Relaxed structures: Hf3ZrN2

In Hf3ZrN2 at 15 GPa, every Hf atom was replaced by Ti or Mo. Each began in the structure of Hf3ZrN2, and the atoms and the lattice relaxed at 15 GPa within its symmetry.

Hf3ZrN2 (Amm2), at 15 GPa, relaxed in LDA (VASP):
{"group": "Amm2", "cell": {"a": 3.152, "b": 7.27, "c": 7.34}, "sites": [["Hf", "2a", 0, 0, 0.7049], ["Hf", "4e", 0.5, 0.2052, 0.9997], ["N", "2a", 0, 0, 0.9974], ["N", "2b", 0.5, 0, 0.504], ["Zr", "2a", 0, 0, 0.2943]]}

Ti3ZrN2 (Amm2), at 15 GPa, relaxed in r2SCAN (VASP):
{"group": "Amm2", "cell": {"a": 3.039, "b": 6.848, "c": 7.181}, "sites": [["N", "2a", 0, 0, 0.9886], ["N", "2b", 0.5, 0, 0.5159], ["Ti", "2a", 0, 0, 0.705], ["Ti", "4e", 0.5, 0.202, 0.9992], ["Zr", "2a", 0, 0, 0.2922]]}

Ti3ZrN2 (Amm2), at 15 GPa, relaxed in PBEsol (GPAW):
{"group": "Amm2", "cell": {"a": 3.017, "b": 6.802, "c": 7.123}, "sites": [["N", "2a", 0, 0, 0.9898], ["N", "2b", 0.5, 0, 0.5148], ["Ti", "2a", 0, 0, 0.7054], ["Ti", "4e", 0.5, 0.2021, 0.9986], ["Zr", "2a", 0, 0, 0.2928]]}

Ti3ZrN2 (Amm2), at 15 GPa, relaxed in LDA (VASP):
{"group": "Amm2", "cell": {"a": 2.997, "b": 6.745, "c": 7.09}, "sites": [["N", "2a", 0, 0, 0.9889], ["N", "2b", 0.5, 0, 0.5163], ["Ti", "2a", 0, 0, 0.7054], ["Ti", "4e", 0.5, 0.2019, 0.9984], ["Zr", "2a", 0, 0, 0.2926]]}

Mo3ZrN2 (Amm2), at 15 GPa, relaxed in r2SCAN (VASP):
{"group": "Amm2", "cell": {"a": 3.005, "b": 6.923, "c": 7.244}, "sites": [["Mo", "2a", 0, 0, 0.7136], ["Mo", "4e", 0.5, 0.2108, 0.0014], ["N", "2a", 0, 0, 0.9848], ["N", "2b", 0.5, 0, 0.5139], ["Zr", "2a", 0, 0, 0.2849]]}

Mo3ZrN2 (Amm2), at 15 GPa, relaxed in PBEsol (GPAW):
{"group": "Amm2", "cell": {"a": 2.976, "b": 6.864, "c": 7.199}, "sites": [["Mo", "2a", 0, 0, 0.7126], ["Mo", "4e", 0.5, 0.2095, 0.0011], ["N", "2a", 0, 0, 0.9858], ["N", "2b", 0.5, 0, 0.5131], ["Zr", "2a", 0, 0, 0.2862]]}

Mo3ZrN2 (Amm2), at 15 GPa, relaxed in LDA (VASP):
{"group": "Amm2", "cell": {"a": 2.965, "b": 6.842, "c": 7.187}, "sites": [["Mo", "2a", 0, 0, 0.7126], ["Mo", "4e", 0.5, 0.2095, 0.001], ["N", "2a", 0, 0, 0.9856], ["N", "2b", 0.5, 0, 0.5137], ["Zr", "2a", 0, 0, 0.2861]]}
